Relaxed structures: AgIn2

In AgIn2, one Ag atom in 8 was replaced by Hf or Ta. All runs used one cell of 24 atoms, in which the atoms and the lattice relaxed.

AgIn2 (I4/mcm), relaxed in N12 (VASP) (doubtful: the k-mesh, or the interpolation on it, may be too coarse):
{"group": "I4/mcm", "cell": {"a": 6.897, "c": 5.56}, "sites": [["Ag", "4a", 0, 0, 0.25], ["In", "8h", 0.1553, 0.3447, 0.5]]}

AgIn2 (I4/mcm), relaxed in r2SCAN+D3(BJ)+SOC (our DFT code) (doubtful: the k-mesh, or the interpolation on it, may be too coarse):
{"group": "I4/mcm", "cell": {"a": 6.86, "c": 5.567}, "sites": [["Ag", "4a", 0, 0, 0.25], ["In", "8h", 0.1546, 0.3454, 0.5]]}

Hf substituting for Ag in AgIn2 (I4/mcm), 1 in 8, relaxed in r2SCAN (our DFT code) (doubtful: the k-mesh, or the interpolation on it, may be too coarse):
{"group": "I422", "cell": {"a": 9.794, "c": 11.37}, "sites": [["Ag", "2b", 0, 0, 0.5], ["Ag", "4c", 0, 0.5, 0], ["Ag", "4d", 0, 0.5, 0.25], ["Ag", "4e", 0, 0, 0.2518], ["Hf", "2a", 0, 0, 0], ["In", "16k", 0.0904, 0.2516, 0.3748], ["In", "16k", 0.0971, 0.2533, 0.8729]]}

Hf substituting for Ag in AgIn2 (I4/mcm), 1 in 8, relaxed in PBEsol (our DFT code) (doubtful: the k-mesh, or the interpolation on it, may be too coarse):
{"group": "I422", "cell": {"a": 9.717, "c": 11.22}, "sites": [["Ag", "2b", 0, 0, 0.5], ["Ag", "4c", 0, 0.5, 0], ["Ag", "4d", 0, 0.5, 0.25], ["Ag", "4e", 0, 0, 0.2522], ["Hf", "2a", 0, 0, 0], ["In", "16k", 0.0925, 0.2513, 0.375], ["In", "16k", 0.0953, 0.2534, 0.8729]]}

Hf substituting for Ag in AgIn2 (I4/mcm), 1 in 8, relaxed in N12 (VASP) (doubtful: the k-mesh, or the interpolation on it, may be too coarse):
{"group": "I422", "cell": {"a": 9.787, "c": 11.194}, "sites": [["Ag", "2b", 0, 0, 0.5], ["Ag", "4c", 0, 0.5, 0], ["Ag", "4d", 0, 0.5, 0.25], ["Ag", "4e", 0, 0, 0.2523], ["Hf", "2a", 0, 0, 0], ["In", "16k", 0.0935, 0.2512, 0.375], ["In", "16k", 0.0936, 0.2528, 0.8734]]}

Hf substituting for Ag in AgIn2 (I4/mcm), 1 in 8, relaxed in r2SCAN+D3(BJ)+SOC (our DFT code) (doubtful: the k-mesh, or the interpolation on it, may be too coarse):
{"group": "I422", "cell": {"a": 9.713, "c": 11.286}, "sites": [["Ag", "2b", 0, 0, 0.5], ["Ag", "4c", 0, 0.5, 0], ["Ag", "4d", 0, 0.5, 0.25], ["Ag", "4e", 0, 0, 0.2518], ["Hf", "2a", 0, 0, 0], ["In", "16k", 0.0905, 0.2516, 0.3749], ["In", "16k", 0.0978, 0.2534, 0.8726]]}

Ta substituting for Ag in AgIn2 (I4/mcm), 1 in 8, relaxed in r2SCAN (our DFT code):
{"group": "I422", "cell": {"a": 9.769, "c": 11.299}, "sites": [["Ag", "2b", 0, 0, 0.5], ["Ag", "4c", 0, 0.5, 0], ["Ag", "4d", 0, 0.5, 0.25], ["Ag", "4e", 0, 0, 0.2521], ["In", "16k", 0.0929, 0.2515, 0.3746], ["In", "16k", 0.0936, 0.2493, 0.8771], ["Ta", "2a", 0, 0, 0]]}

Ta substituting for Ag in AgIn2 (I4/mcm), 1 in 8, relaxed in PBEsol (our DFT code):
{"group": "I422", "cell": {"a": 9.687, "c": 11.162}, "sites": [["Ag", "2b", 0, 0, 0.5], ["Ag", "4c", 0, 0.5, 0], ["Ag", "4d", 0, 0.5, 0.25], ["Ag", "4e", 0, 0, 0.2525], ["In", "16k", 0.093, 0.2497, 0.8762], ["In", "16k", 0.0939, 0.2513, 0.3748], ["Ta", "2a", 0, 0, 0]]}

Ta substituting for Ag in AgIn2 (I4/mcm), 1 in 8, relaxed in N12 (VASP):
{"group": "I422", "cell": {"a": 9.746, "c": 11.159}, "sites": [["Ag", "2b", 0, 0, 0.5], ["Ag", "4c", 0, 0.5, 0], ["Ag", "4d", 0, 0.5, 0.25], ["Ag", "4e", 0, 0, 0.2529], ["In", "16k", 0.0917, 0.2491, 0.8765], ["In", "16k", 0.0943, 0.2513, 0.3749], ["Ta", "2a", 0, 0, 0]]}

Ta substituting for Ag in AgIn2 (I4/mcm), 1 in 8, relaxed in r2SCAN+D3(BJ)+SOC (our DFT code):
{"group": "I422", "cell": {"a": 9.695, "c": 11.195}, "sites": [["Ag", "2b", 0, 0, 0.5], ["Ag", "4c", 0, 0.5, 0], ["Ag", "4d", 0, 0.5, 0.25], ["Ag", "4e", 0, 0, 0.2521], ["In", "16k", 0.0932, 0.2514, 0.3746], ["In", "16k", 0.0946, 0.2498, 0.8766], ["Ta", "2a", 0, 0, 0]]}
